Orthorhombic MnFe8Pt from first principles

MnFe8Pt was modelled from MnFe8Co (Cmmm; itself made from MnFe4 by substitution) by replacing Co by Pt.

Structure relaxed by PBEsol in the program VASP. Also run on that structure: r2SCAN (VASP). Relaxed separately: the machine-learned potential MACE-MPA-0.

Computing times, on virtual CPUs of a shared Intel Xeon server
Method | k-points | One run
PBEsol (VASP) | 11×8×8 | not given
r2SCAN (VASP) | 11×8×8 | not given
MACE-MPA-0 | n/a | under 1 s on 1 CPU
PBEsol+DMFT (w2dynamics) | 12×10×10 | 16 min on 16 CPUs
One run is the wall time to compute the 10-atom cell from scratch, at fixed geometry with those k-points, plus any analysis of its bands, orbitals and charges, which differs between methods. DMFT's k-points and times are for primitive cells, which can have fewer atoms, and one run covers its bands and all the iterations of its loop.

The formation energy's elemental references include antiferromagnetic fcc Mn. The density of states is a broadened average over interpolated bands, and can be 20% or more from the value at the Fermi level itself. Bulk MnFe8Pt was computed with parallel spins. At its relaxed geometry under PBEsol, one antiparallel start ends about 375 meV per magnetic atom higher, and no other order was tried.

The crystal is orthorhombic (Cmmm). Its primitive cell in extended XYZ format, in Å:
10
Lattice="0 0 -2.8593 -4.0524 0 0 -2.0262 10.0201 0" pbc="T T T"
Mn 0 0 0
Fe -4.052 2.081 -1.43
Fe -2.026 4.062 -1.43
Fe -4.052 5.958 -1.43
Fe -2.026 7.939 -1.43
Fe -2.026 2.15 0
Fe -4.052 4.018 0
Fe -2.026 6.002 0
Fe -4.052 7.87 0
Pt -2.026 0 -1.43

At 0 K, MACE-MPA-0 finds no imaginary vibration in a supercell of 80 atoms.

Formation energy (eV/atom): PBEsol gives 0.016, MACE-MPA-0 gives −0.015
Spin moment per atom (μB): PBEsol gives 2.18, r2SCAN gives 2.51
Volume per atom (Å³): PBEsol gives 11.61, MACE-MPA-0 gives 12.44
Bulk modulus (GPa): MACE-MPA-0 gives 182
Density of states at E_F (states/eV per atom): PBEsol gives 0.91, r2SCAN gives 0.56

It has no band gap in PBEsol, and the states at the Fermi level are mainly Fe d. Dynamical mean-field theory (PBEsol+DMFT in w2dynamics; U = 6.6 eV and J = 0.82 eV on Fe d; U = 6 eV and J = 0.76 eV on Mn d) describes the paramagnet at 600 K. Such results depend on U and J. The paramagnet is a bad metal, in which d electrons of Mn and Fe scatter too strongly to form quasiparticles, so it has no mass enhancement. It has unscreened d moments of up to 3.3 μB.